Relaxed structures: LuCuSn

In LuCuSn, every Sn atom was replaced by Al, Ga or Ge. Each began in the structure of LuCuSn, and the atoms and the lattice relaxed within its symmetry.

LuCuSn (P63mc), relaxed in BEEF-vdW (VASP):
{"group": "P6_3mc", "cell": {"a": 4.534, "c": 7.138}, "sites": [["Cu", "2b", "1/3", "2/3", 0.1716], ["Lu", "2a", 0, 0, 0.4978], ["Sn", "2b", "1/3", "2/3", 0.7668]]}

LuCuSn (P63mc), relaxed in LDA (VASP):
{"group": "P6_3mc", "cell": {"a": 4.391, "c": 6.943}, "sites": [["Cu", "2b", "1/3", "2/3", 0.1701], ["Lu", "2a", 0, 0, 0.4988], ["Sn", "2b", "1/3", "2/3", 0.7673]]}

LuCuSn (P63mc), relaxed in r2SCAN+SOC (our DFT code):
{"group": "P6_3mc", "cell": {"a": 4.454, "c": 7.109}, "sites": [["Cu", "2b", "1/3", "2/3", 0.1676], ["Lu", "2a", 0, 0, 0.4999], ["Sn", "2b", "1/3", "2/3", 0.7687]]}

LuCuSn (P63mc), relaxed in HSE06 (our DFT code):
{"group": "P6_3mc", "cell": {"a": 4.491, "c": 7.145}, "sites": [["Cu", "2b", "1/3", "2/3", 0.1717], ["Lu", "2a", 0, 0, 0.4967], ["Sn", "2b", "1/3", "2/3", 0.7678]]}

LuCuSn (P63mc), relaxed in HISS+SOC (our DFT code):
{"group": "P6_3mc", "cell": {"a": 4.475, "c": 7.129}, "sites": [["Cu", "2b", "1/3", "2/3", 0.1717], ["Lu", "2a", 0, 0, 0.4965], ["Sn", "2b", "1/3", "2/3", 0.768]]}

LuCuAl (P63/mmc), unstable to distortion according to a learned potential, relaxed in r2SCAN (our DFT code):
{"group": "P6_3/mmc", "cell": {"a": 4.345, "c": 6.728}, "sites": [["Al", "2c", "1/3", "2/3", 0.25], ["Cu", "2d", "1/3", "2/3", 0.75], ["Lu", "2a", 0, 0, 0]]}

LuCuAl (P63/mmc), unstable to distortion according to a learned potential, relaxed in PBEsol (our DFT code):
{"group": "P6_3/mmc", "cell": {"a": 4.33, "c": 6.629}, "sites": [["Al", "2c", "1/3", "2/3", 0.25], ["Cu", "2d", "1/3", "2/3", 0.75], ["Lu", "2a", 0, 0, 0]]}

LuCuAl (P63/mmc), unstable to distortion according to a learned potential, relaxed in BEEF-vdW (VASP):
{"group": "P6_3/mmc", "cell": {"a": 4.405, "c": 6.757}, "sites": [["Al", "2c", "1/3", "2/3", 0.25], ["Cu", "2d", "1/3", "2/3", 0.75], ["Lu", "2a", 0, 0, 0]]}

LuCuAl (P63/mmc), unstable to distortion according to a learned potential, relaxed in LDA (VASP):
{"group": "P6_3/mmc", "cell": {"a": 4.295, "c": 6.539}, "sites": [["Al", "2c", "1/3", "2/3", 0.25], ["Cu", "2d", "1/3", "2/3", 0.75], ["Lu", "2a", 0, 0, 0]]}

LuCuAl (P63/mmc), unstable to distortion according to a learned potential, relaxed in r2SCAN+SOC (our DFT code):
{"group": "P6_3/mmc", "cell": {"a": 4.343, "c": 6.716}, "sites": [["Al", "2c", "1/3", "2/3", 0.25], ["Cu", "2d", "1/3", "2/3", 0.75], ["Lu", "2a", 0, 0, 0]]}

LuCuAl (P63/mmc), unstable to distortion according to a learned potential, relaxed in HSE06 (our DFT code):
{"group": "P6_3/mmc", "cell": {"a": 4.404, "c": 6.753}, "sites": [["Al", "2c", "1/3", "2/3", 0.25], ["Cu", "2d", "1/3", "2/3", 0.75], ["Lu", "2a", 0, 0, 0]]}

LuCuAl (P63/mmc), unstable to distortion according to a learned potential, relaxed in HISS+SOC (our DFT code):
{"group": "P6_3/mmc", "cell": {"a": 4.397, "c": 6.729}, "sites": [["Al", "2c", "1/3", "2/3", 0.25], ["Cu", "2d", "1/3", "2/3", 0.75], ["Lu", "2a", 0, 0, 0]]}

LuCuGa (P63/mmc), unstable to distortion according to a learned potential, relaxed in LDA (VASP):
{"group": "P6_3/mmc", "cell": {"a": 4.215, "c": 6.59}, "sites": [["Cu", "2d", "1/3", "2/3", 0.75], ["Ga", "2c", "1/3", "2/3", 0.25], ["Lu", "2a", 0, 0, 0]]}

LuCuGa (P63/mmc), unstable to distortion according to a learned potential, relaxed in HISS+SOC (our DFT code):
{"group": "P6_3/mmc", "cell": {"a": 4.324, "c": 6.776}, "sites": [["Cu", "2d", "1/3", "2/3", 0.75], ["Ga", "2c", "1/3", "2/3", 0.25], ["Lu", "2a", 0, 0, 0]]}

LuCuGe (P63mc), relaxed in PBEsol (our DFT code):
{"group": "P6_3mc", "cell": {"a": 4.181, "c": 6.821}, "sites": [["Cu", "2b", "1/3", "2/3", 0.1882], ["Ge", "2b", "1/3", "2/3", 0.7632], ["Lu", "2a", 0, 0, 0.4848]]}

LuCuGe (P63mc), relaxed in BEEF-vdW (VASP):
{"group": "P6_3mc", "cell": {"a": 4.265, "c": 6.973}, "sites": [["Cu", "2b", "1/3", "2/3", 0.1902], ["Ge", "2b", "1/3", "2/3", 0.7622], ["Lu", "2a", 0, 0, 0.4838]]}

LuCuGe (P63mc), relaxed in LDA (VASP):
{"group": "P6_3mc", "cell": {"a": 4.15, "c": 6.748}, "sites": [["Cu", "2b", "1/3", "2/3", 0.1865], ["Ge", "2b", "1/3", "2/3", 0.7641], ["Lu", "2a", 0, 0, 0.4856]]}

LuCuGe (P63mc), relaxed in r2SCAN+SOC (our DFT code):
{"group": "P6_3mc", "cell": {"a": 4.196, "c": 6.924}, "sites": [["Cu", "2b", "1/3", "2/3", 0.1875], ["Ge", "2b", "1/3", "2/3", 0.7638], ["Lu", "2a", 0, 0, 0.4848]]}

LuCuGe (P63mc), relaxed in HSE06 (our DFT code):
{"group": "P6_3mc", "cell": {"a": 4.233, "c": 6.985}, "sites": [["Cu", "2b", "1/3", "2/3", 0.1901], ["Ge", "2b", "1/3", "2/3", 0.7632], ["Lu", "2a", 0, 0, 0.4829]]}

LuCuGe (P63mc), relaxed in HISS+SOC (our DFT code):
{"group": "P6_3mc", "cell": {"a": 4.217, "c": 6.959}, "sites": [["Cu", "2b", "1/3", "2/3", 0.1897], ["Ge", "2b", "1/3", "2/3", 0.7637], ["Lu", "2a", 0, 0, 0.4829]]}

LuCuAl (P63mc), held on the lattice of LuCuSn, relaxed in r2SCAN (our DFT code):
{"group": "P6_3mc", "cell": {"a": 4.457, "c": 7.115}, "sites": [["Al", "2b", "1/3", "2/3", 0.7292], ["Cu", "2b", "1/3", "2/3", 0.2281], ["Lu", "2a", 0, 0, 0.4789]]}

LuCuAl (P63mc), held on the lattice of LuCuSn, relaxed in PBEsol (our DFT code):
{"group": "P6_3mc", "cell": {"a": 4.429, "c": 7.002}, "sites": [["Al", "2b", "1/3", "2/3", 0.7282], ["Cu", "2b", "1/3", "2/3", 0.2295], ["Lu", "2a", 0, 0, 0.4785]]}

LuCuAl (P63mc), held on the lattice of LuCuSn, relaxed in BEEF-vdW (VASP):
{"group": "P6_3mc", "cell": {"a": 4.534, "c": 7.138}, "sites": [["Al", "2b", "1/3", "2/3", 0.7284], ["Cu", "2b", "1/3", "2/3", 0.2291], ["Lu", "2a", 0, 0, 0.4787]]}

LuCuAl (P63mc), held on the lattice of LuCuSn, relaxed in LDA (VASP):
{"group": "P6_3mc", "cell": {"a": 4.391, "c": 6.943}, "sites": [["Al", "2b", "1/3", "2/3", 0.7281], ["Cu", "2b", "1/3", "2/3", 0.2296], ["Lu", "2a", 0, 0, 0.4785]]}

LuCuAl (P63mc), held on the lattice of LuCuSn, relaxed in r2SCAN+SOC (our DFT code):
{"group": "P6_3mc", "cell": {"a": 4.454, "c": 7.109}, "sites": [["Al", "2b", "1/3", "2/3", 0.7283], ["Cu", "2b", "1/3", "2/3", 0.2293], ["Lu", "2a", 0, 0, 0.4786]]}
